Relaxed structures: Co2Ni3Al5

One point defect at a time was put into Co2Ni3Al5: Ni-on-Al antisite (next to 6 Co and 2 Ni); Al-on-Ni antisite (site 1 of 2). The perfect cell has 40 atoms. Its lattice was held, and the atoms relaxed.

A neutral Ni-on-Al antisite (next to 6 Co and 2 Ni) in Co2Ni3Al5 (Cmmm), 40-atom cell, relaxed in PBEsol:
40
Lattice="-4.0408 0 -5.6455 4.0408 0 -5.6455 2.0204 -10.1175 2.8228" pbc="T T T"
Al 0 -2.033 -9.88
Co 0 -4.05 -8.479
Al 2.02 -8.074 -7.057
Al 0 -6.04 -7.093
Al 2.02 -4.079 -7.057
Al -0.001 -2.047 -7.062
Al 2.02 -0.011 -7.057
Ni 2.019 -10.108 -5.638
Ni 0 -8.053 -5.642
Ni 4.041 -8.06 -5.636
Co 2.018 -6.075 -5.646
Co 4.041 -4.05 -5.635
Co 0 -4.044 -5.645
Ni -2.017 -2.055 -5.639
Ni 2.017 -2.065 -5.637
Al 0 -10.111 -4.234
Al 2.045 -8.048 -4.233
Ni 4.041 -6.061 -4.234
Al 0 -6.037 -4.234
Al -2.044 -4.106 -4.236
Al 2.044 -4.106 -4.233
Al 0 -2.045 -4.234
Ni 2.019 -10.115 -2.828
Ni 0 -8.053 -2.826
Ni 4.041 -8.06 -2.832
Co -2.018 -6.075 -2.823
Co 2.019 -6.075 -2.822
Co 0 -4.044 -2.824
Ni -2.017 -2.065 -2.831
Ni 2.017 -2.055 -2.83
Al 0 -10.107 -1.407
Al 4.041 -10.107 -1.416
Al 2.02 -8.077 -1.411
Al 0 -6.04 -1.375
Al 2.02 -4.075 -1.411
Al 0.001 -2.047 -1.406
Ni 2.022 -10.115 0.006
Co 2.022 -6.075 -0.001
Al 1.996 -8.048 1.41
Ni 2.022 -10.108 2.815

A neutral Al-on-Ni antisite (site 1 of 2) in Co2Ni3Al5 (Cmmm), 40-atom cell, relaxed in PBEsol:
40
Lattice="-4.0408 0 -5.6455 4.0408 0 -5.6455 2.0204 -10.1175 2.8228" pbc="T T T"
Al 0.113 -2.038 -9.934
Co -0.034 -4.005 -8.469
Ni -0.013 -0.03 -8.469
Al 2.022 -8.082 -7.062
Al 0.004 -6.041 -7.065
Al 2.019 -4.078 -7.061
Al 0.113 -2.036 -7.002
Ni -2.022 -2.063 -5.789
Co 2.02 -6.101 -5.667
Ni 0 -8.038 -5.645
Co 0 -4.056 -5.645
Ni 2.022 -2.063 -5.502
Al 2.019 -4.177 -4.283
Al -0.113 -2.036 -4.289
Al 4.04 -10.11 -4.232
Al 0.001 -10.023 -4.194
Al 2.022 -8.078 -4.24
Al -0.004 -6.041 -4.226
Al 4.045 -6.04 -4.232
Al -2.019 -4.078 -4.23
Ni -2.02 -10.105 -2.823
Ni 2.02 -10.098 -2.823
Ni 0.004 -8.039 -2.804
Ni 4.036 -8.039 -2.842
Co -2.02 -6.074 -2.823
Co 2.02 -6.09 -2.823
Co 0.034 -4.005 -2.822
Al 2.02 -2.062 -2.823
Ni -2.02 -2.05 -2.823
Ni 0.013 -0.03 -2.822
Al 4.04 -10.023 -1.452
Al 0.001 -10.11 -1.413
Al 2.019 -8.078 -1.406
Al -0.004 -6.04 -1.413
Al 2.021 -4.177 -1.362
Al -0.113 -2.038 -1.357
Ni 0 -8.07 0
Co 2.021 -6.101 0.022
Co 0 -4.061 0
Al 2.019 -8.082 1.416
